Pb4SSe2Te (Cm)

The starting structure is that of PbS (Fm-3m), with 1/2 of the S replaced by Se and 1/4 of the S replaced by Te in one ordered arrangement.

How was it computed?
The geometry is from PBEsol (VASP, 450 eV cutoff) under symmetry constraints. Single-point runs followed with the hybrid HSE06@PBE (GPAW) and GLLB-SC (GPAW). Values from the machine-learned potential MACE-MPA-0 follow a separate relaxation.

Computing times, on virtual CPUs of a shared server
Method | k-points | One run
PBEsol (VASP) | 7×7×4 | not given
GLLB-SC (GPAW) | 7×7×4 | 5.5 min on 2 CPUs
HSE06@PBE (GPAW) | 4×4×2 | 5.8 min on 4 CPUs
MACE-MPA-0 | n/a | under 1 s on 1 CPU
One run is the wall time to compute the 8-atom cell from scratch, at fixed geometry with those k-points, plus any analysis of its bands, orbitals and charges, which differs between methods.

Spin-orbit coupling is left out of the properties listed below, though the crystal holds Pb and Te. The formation energy's elemental references include the S8 molecule.

Where are the atoms?
The crystal is monoclinic (Cm). Its primitive cell in extended XYZ format, in Å:
8
Lattice="2.1699 1.2413 7.0901 -2.1699 1.2413 7.0901 0 -7.5048 -0.0001" pbc="T T T"
S 0 -2.518 12.502
Se 0 -2.509 1.724
Se 0 -0.013 5.227
Te 0 -5.013 8.921
Pb 0 2.461 14.06
Pb 0 -0.148 10.656
Pb 0 -2.482 7.017
Pb 0 -4.874 3.704

What does the calculation predict?
Property | Method and value
Band gap (eV) | PBEsol gives 0.32, HSE06@PBE gives 0.72, GLLB-SC gives 1.00
Formation energy (eV/atom) | PBEsol gives −0.488, MACE-MPA-0 gives −0.518
Volume per atom (Å³) | PBEsol gives 28.86, MACE-MPA-0 gives 30.78
Bulk modulus (GPa) | MACE-MPA-0 gives 40

In PBEsol the gap is direct; the valence edge is mainly Pb s and Se p; the conduction edge is mainly Pb p. The tight-binding model GFN1-xTB disagrees on the volume per atom, giving 26.16 Å³.

What is known of its stability?
At 0 K, MACE-MPA-0 finds no imaginary vibration in a supercell of 64 atoms.